Relaxed structures: Zr3CrAl2C2

One point defect at a time was put into Zr3CrAl2C2: Al-on-Zr antisite (site 1 of 3); Zr vacancy (site 2 of 3). The perfect cell has 32 atoms. Its lattice was held, and the atoms relaxed.

A neutral Al-on-Zr antisite (site 1 of 3) in Zr3CrAl2C2 (P3m1), 32-atom cell, spin-polarized, relaxed in r2SCAN:
{"group": "P3m1", "cell": {"a": 6.485, "c": 14.12}, "sites": [["Al", "1b", "1/3", "2/3", 0.4281], ["Al", "1b", "1/3", "2/3", 0.7655], ["Al", "1c", "2/3", "1/3", 0.2451], ["Al", "3d", 0.1788, 0.3577, 0.2463], ["Al", "3d", 0.3359, 0.168, 0.7654], ["C", "1a", 0, 0, 0.5028], ["C", "1a", 0, 0, 0.9812], ["C", "3d", 0.0002, 0.5001, 0.5033], ["C", "3d", 0.5013, 0.0027, 0.9801], ["Cr", "1c", "2/3", "1/3", 0.9184], ["Cr", "3d", 0.1653, 0.3306, 0.9174], ["Zr", "1b", "1/3", "2/3", 0.0727], ["Zr", "1c", "2/3", "1/3", 0.594], ["Zr", "3d", 0.1675, 0.3349, 0.5949], ["Zr", "3d", 0.3329, 0.1664, 0.4123], ["Zr", "3d", 0.3341, 0.167, 0.0777]]}

A neutral Al-on-Zr antisite (site 1 of 3) in Zr3CrAl2C2 (P3m1), 32-atom cell, spin-polarized, relaxed in PBEsol:
{"group": "P3m1", "cell": {"a": 6.397, "c": 13.946}, "sites": [["Al", "1a", 0, 0, 0.4286], ["Al", "1a", 0, 0, 0.7692], ["Al", "1b", "1/3", "2/3", 0.2443], ["Al", "3d", 0.0016, 0.5008, 0.769], ["Al", "3d", 0.3206, 0.1603, 0.2451], ["C", "1c", "2/3", "1/3", 0.5052], ["C", "1c", "2/3", "1/3", 0.9784], ["C", "3d", 0.1667, 0.3333, 0.5053], ["C", "3d", 0.1678, 0.3357, 0.9774], ["Cr", "1b", "1/3", "2/3", 0.915], ["Cr", "3d", 0.3357, 0.1679, 0.9144], ["Zr", "1a", 0, 0, 0.07], ["Zr", "1b", "1/3", "2/3", 0.5974], ["Zr", "3d", 0.0007, 0.5003, 0.0741], ["Zr", "3d", 0.3323, 0.1662, 0.598], ["Zr", "3d", 0.5001, 0.0003, 0.4139]]}

A neutral Zr vacancy (site 2 of 3) in Zr3CrAl2C2 (P3m1), 32-atom cell, spin-polarized, relaxed in r2SCAN:
{"group": "P3m1", "cell": {"a": 6.485, "c": 14.12}, "sites": [["Al", "1b", "1/3", "2/3", 0.77], ["Al", "1c", "2/3", "1/3", 0.2441], ["Al", "3d", 0.158, 0.3159, 0.2443], ["Al", "3d", 0.3222, 0.1611, 0.7689], ["C", "1a", 0, 0, 0.5075], ["C", "1a", 0, 0, 0.9787], ["C", "3d", 0.5002, 0.0003, 0.5071], ["C", "3d", 0.5026, 0.0053, 0.9748], ["Cr", "1c", "2/3", "1/3", 0.907], ["Cr", "3d", 0.1761, 0.3522, 0.9202], ["Zr", "1b", "1/3", "2/3", 0.4159], ["Zr", "1c", "2/3", "1/3", 0.601], ["Zr", "3d", 0.1667, 0.3333, 0.5988], ["Zr", "3d", 0.3333, 0.1667, 0.4166], ["Zr", "3d", 0.3356, 0.1678, 0.0705]]}

A neutral Zr vacancy (site 2 of 3) in Zr3CrAl2C2 (P3m1), 32-atom cell, spin-polarized, relaxed in PBEsol:
{"group": "P3m1", "cell": {"a": 6.397, "c": 13.946}, "sites": [["Al", "1b", "1/3", "2/3", 0.7711], ["Al", "1c", "2/3", "1/3", 0.2425], ["Al", "3d", 0.1654, 0.3308, 0.2428], ["Al", "3d", 0.3241, 0.1621, 0.7716], ["C", "1a", 0, 0, 0.5075], ["C", "1a", 0, 0, 0.9758], ["C", "3d", 0.5005, 0.0009, 0.508], ["C", "3d", 0.5016, 0.0033, 0.9757], ["Cr", "1c", "2/3", "1/3", 0.9076], ["Cr", "3d", 0.1782, 0.3564, 0.918], ["Zr", "1b", "1/3", "2/3", 0.4165], ["Zr", "1c", "2/3", "1/3", 0.6024], ["Zr", "3d", 0.1664, 0.3329, 0.6001], ["Zr", "3d", 0.3326, 0.1663, 0.0692], ["Zr", "3d", 0.3338, 0.1669, 0.4161]]}
